Monoclinic K2AsGeH from first principles

This crystal was derived from Rb2SbSnH (P21/m) by replacing Sb by As, then replacing Sn by Ge, then replacing Rb by K.

How was it computed?
Structure relaxed by r2SCAN+rVV10 in the program VASP. Also run on that structure: the hybrid HSE06 (VASP) and mBEEF (VASP). Relaxed separately: rev-vdW-DF2 (VASP).

Computing times, on virtual CPUs of a shared Intel Xeon server
Method | k-points | One run
r2SCAN+rVV10 (VASP) | 5×9×3 | 3.3 min on 12 CPUs
rev-vdW-DF2 (VASP) | 5×9×3 | 1.9 min on 8 CPUs
mBEEF (VASP) | 5×9×3 | 4.8 min on 4 CPUs
HSE06 (VASP) | 3×5×2 | 9.4 min on 16 CPUs
One run is the wall time to compute the 10-atom cell from scratch, at fixed geometry with those k-points, plus any analysis of its bands, orbitals and charges, which differs between methods.

mBEEF is a meta-GGA that was fitted to molecules, solids and adsorption together. mBEEF typically makes a semiconductor's gap 0.5 eV too narrow.

What does the calculation predict?
Property | Method and value
Band gap (eV) | r2SCAN+rVV10 gives 0.62, HSE06 gives 0.99, rev-vdW-DF2 gives 0.30, mBEEF gives 0.90
Formation energy (eV/atom) | r2SCAN+rVV10 gives −0.408, rev-vdW-DF2 gives −0.337
Volume per atom (Å³) | r2SCAN+rVV10 gives 25.17, rev-vdW-DF2 gives 25.65
Harmonic-mean electron mass (m_e) | r2SCAN+rVV10 gives 0.194
Harmonic-mean hole mass (m_e) | r2SCAN+rVV10 gives 0.46

In r2SCAN+rVV10 the gap is direct; the valence edge is mainly As p and Ge p; the conduction edge is mainly Ge s, As s and Ge p.

Where are the atoms?
data_K2AsGeH
_symmetry_space_group_name_H-M 'P21/m'
_symmetry_Int_Tables_number 11
_cell_length_a 6.388
_cell_length_b 3.931
_cell_length_c 10.238
_cell_angle_alpha 90
_cell_angle_beta 101.71
_cell_angle_gamma 90
loop_
_atom_site_label
_atom_site_fract_x
_atom_site_fract_y
_atom_site_fract_z
H1 0.4362 0.75 0.2159
K1 0.2056 0.75 0.4138
K2 0.2851 0.25 0.0634
Ge1 0.3222 0.25 0.6915
As1 0.8347 0.25 0.205

Ge has 2 As at 2.53 and 1 H at 1.64 Å.